Relaxed structures: ScGa2AlN4

In ScGa2AlN4, one Sc atom in 4 was replaced by Ge or Y. All runs used one cell of 32 atoms, in which the atoms and the lattice relaxed.

Ge substituting for Sc in ScGa2AlN4 (P-42m), 1 in 4, relaxed in PBEsol (VASP):
{"group": "I-42m", "cell": {"a": 9.12, "c": 9.032}, "sites": [["Al", "8i", 0.2486, 0.2486, 0.0033], ["Ga", "16j", 0.0027, 0.2494, 0.25], ["Ge", "2a", 0, 0, 0], ["N", "8i", 0.122, 0.122, 0.8826], ["N", "8i", 0.1343, 0.1343, 0.3753], ["N", "16j", 0.1309, 0.3667, 0.6283], ["Sc", "2b", 0, 0, 0.5], ["Sc", "4c", 0, 0.5, 0]]}

Y substituting for Sc in ScGa2AlN4 (P-42m), 1 in 4, relaxed in PBEsol (VASP):
{"group": "I-42m", "cell": {"a": 9.209, "c": 9.072}, "sites": [["Al", "8i", 0.2481, 0.2481, 0.4985], ["Ga", "16j", 0.0013, 0.2518, 0.7483], ["N", "8i", 0.1303, 0.1303, 0.3725], ["N", "8i", 0.1388, 0.1388, 0.8667], ["N", "16j", 0.1305, 0.3672, 0.1249], ["Sc", "2b", 0, 0, 0.5], ["Sc", "4c", 0, 0.5, 0], ["Y", "2a", 0, 0, 0]]}
